Crystal record: GaNbP2I2 (P2/m)

This crystal was derived from InNbP2Br2 (P2/m; itself made from HfSe2 by substitution) by replacing Br by I, then replacing In by Ga.

VASP relaxed the cell in PBE+D3(BJ), with PBE PAW potentials (P, Ga_d, Nb_sv, I), a 450 eV cutoff, Gaussian smearing of 0.1 eV.

Computing times, on virtual CPUs of a shared server
Method | k-points | One run
PBE+D3(BJ) (VASP) | 6×10×5 | 3.2 min on 1 CPU
One run is the wall time to compute the 6-atom cell from scratch, at fixed geometry with those k-points, plus any analysis of its bands, orbitals and charges, which differs between methods.

A machine-learned potential finds that this structure, once disturbed, distorts and gains at least 116 meV per atom. The density of states is a broadened average over interpolated bands, and can be 20% or more from the value at the Fermi level itself. The formation energy's elemental references include the I2 molecule and orthorhombic P.

Formation energy (eV/atom): PBE+D3(BJ) gives −0.171
Volume per atom (Å³): PBE+D3(BJ) gives 23.98
Density of states at E_F (states/eV per atom): PBE+D3(BJ) gives 0.53

It has no band gap in PBE+D3(BJ), and the states at the Fermi level are mainly Nb d and P p.

The crystal is monoclinic (P2/m). Its primitive cell in extended XYZ format, in Å:
6
Lattice="6.0644 0 0.682 0 3.6635 0 0.7538 0 6.5598" pbc="T T T"
P 5.459 0 5.188
P 1.359 0 2.054
I 2.605 1.832 5.435
I 4.213 1.832 1.807
Nb 0 0 0
Ga 0.377 1.832 3.28